Computed properties of FeCoPtAu5 (Pmm2)

FeCoPtAu5 was built from FeCoPtNi5 (Pmm2; itself made from Ni3Fe by substitution) by replacing Ni by Au.

Method
Structure relaxed by PBEsol in our DFT code. Also run on that structure: the hybrid HSE06 (our DFT code) and r2SCAN (VASP). Relaxed separately: the machine-learned potential PET-OMat-S.

Computing times, on virtual CPUs of a shared AMD EPYC server
Method | k-points | One run
PBEsol (our DFT code) | 10×10×5 | 2.4 min on 2 CPUs
r2SCAN (VASP) | 10×10×5 | not given
TM (VASP) | 10×10×5 | not given
HSE06 (our DFT code) | 8×8×4 | 8.8 min on 12 CPUs
HSEsol (our DFT code) | 8×8×4 | 4.2 min on 12 CPUs
PET-OMat-S | n/a | under 1 s on 1 CPU
PBEsol+DMFT (w2dynamics) | 10×8×4 | not given
One run is the wall time to compute the 8-atom cell from scratch, at fixed geometry with those k-points, plus any analysis of its bands, orbitals and charges, which differs between methods. DMFT's k-points and times are for primitive cells, which can have fewer atoms, and one run covers its bands and all the iterations of its loop.

HSE06 tends to make a metal's bands too wide and its moments too large, so a GGA is often nearer to measurement. The density of states is a broadened average over interpolated bands, and can be 20% or more from the value at the Fermi level itself. Bulk FeCoPtAu5 was computed with parallel spins. At its relaxed geometry under PBEsol, the lower of two antiparallel starts ends within 15 meV per magnetic atom, so the true order is left open.

Properties
Property | Method and value
Formation energy (eV/atom) | PBEsol gives 0.127, PET-OMat-S gives 0.105
Spin moment per atom (μB) | PBEsol gives 0.63, HSE06 gives 0.73, r2SCAN gives 0.66
Volume per atom (Å³) | PBEsol gives 15.43, PET-OMat-S gives 16.20
Bulk modulus (GPa) | PET-OMat-S gives 148
Density of states at E_F (states/eV per atom) | PBEsol gives 0.61, HSE06 gives 0.35, r2SCAN gives 0.49

It has no band gap in PBEsol. It has none in HSE06 or HSEsol either. Dynamical mean-field theory (PBEsol+DMFT in w2dynamics; U = 7.3 eV and J = 0.88 eV on Co d; U = 6.6 eV and J = 0.82 eV on Fe d) describes the paramagnet at 600 K. Such results depend on U and J. The paramagnet is a bad metal, in which d electrons of Fe and Co scatter too strongly to form quasiparticles, so it has no mass enhancement. It has unscreened d moments of up to 2.7 μB.

Stability
At 0 K, PET-OMat-S finds no imaginary vibration in a supercell of 32 atoms. In PBEsol it is unstable against its elements.

Structure
The crystal is orthorhombic, Pmm2 (No. 25), with a = 3.865 Å, b = 4.040 Å, c = 7.903 Å. Its sites are Fe 1a (0, 0, 0.473); Co 1c (1/2, 0, 0.267); Au 1d (1/2, 1/2, 0.008), 1b (0, 1/2, 0.255), 1d (1/2, 1/2, 0.493), 1c (1/2, 0, 0.742), 1b (0, 1/2, 0.747); Pt 1a (0, 0, 0.015).